PtCu2Ni4 (P-1)

PtCu2Ni4 was modelled from PtNi6 (R-3; itself made from Ni by substitution) by replacing 33.3% of the Ni by Cu in an ordered pattern.

Our DFT code relaxed the cell in r2SCAN, with our DFT code's soft PAW datasets, plane waves to 500 eV, Gaussian smearing of 0.1 eV. That geometry also served for the hybrid HSE06 (our DFT code). A copy was also relaxed with PBEsol (our DFT code).

Computing times, on virtual CPUs of a shared AMD EPYC server
Method | k-points | One run
r2SCAN (our DFT code) | 9×9×9 | 2.1 min on 6 CPUs
r2SCAN (VASP) | 9×9×9 | not given
PBEsol (our DFT code) | 9×9×9 | 3.8 min on 2 CPUs
r2SCAN+rVV10 (our DFT code) | 9×9×9 | 75 s on 4 CPUs
HSE06 (our DFT code) | 7×7×7 | 4.5 min on 8 CPUs
PBEsol+DMFT (w2dynamics) | 8×8×8 | not given
One run is the wall time to compute the 7-atom cell from scratch, at fixed geometry with those k-points, plus any analysis of its bands, orbitals and charges, which differs between methods. DMFT's k-points and times are for primitive cells, which can have fewer atoms, and one run covers its bands and all the iterations of its loop.

r2SCAN tends to overstate a metal's moments. HSE06 tends to make a metal's bands too wide and its moments too large, so a GGA is often nearer to measurement. The density of states is a broadened average over interpolated bands, and can be 20% or more from the value at the Fermi level itself. Bulk PtCu2Ni4 was computed with parallel spins. At its relaxed geometry under PBEsol, one antiparallel start ends within 15 meV per magnetic atom, so the true order is left open. That test may not hold for r2SCAN, which finds much larger moments.

{"space_group": "P-1 (No. 2)", "abc_angstrom": [4.38, 4.386, 4.417], "angles": [99.42, 99.36, 99.78], "sites": [["Ni", "2i", 0.7883, 0.6407, 0.0674], ["Ni", "2i", 0.3544, 0.9228, 0.203], ["Cu", "2i", 0.9253, 0.2023, 0.3524], ["Pt", "1h", 0.5, 0.5, 0.5]]}

Formation energy (eV/atom): r2SCAN gives −0.013, PBEsol gives −0.013
Spin moment per atom (μB): r2SCAN gives 0.41, HSE06 gives 0.51, PBEsol gives 0.30
Volume per atom (Å³): r2SCAN gives 11.55, PBEsol gives 11.37
Density of states within 0.4 eV of E_F (states/eV per atom): r2SCAN gives 0.97, HSE06 gives 0.26, PBEsol gives 1.36

It has no band gap in r2SCAN, and the states at the Fermi level are mainly Ni d. It has none in HSE06 either. Dynamical mean-field theory (PBEsol+DMFT in w2dynamics; U = 8.5 eV and J = 0.93 eV on Ni d) describes the paramagnet at 600 K. Such results depend on U and J. The paramagnet is a Fermi liquid. It has a mass enhancement of 2.1 and no large unscreened d moment.

At 0 K, the machine-learned potential PET-OMat-S finds no imaginary vibration in a supercell of 56 atoms. Its r2SCAN energy of mixing from PtNi6 and PtCu6 in the R-3 structure is +43 meV/atom.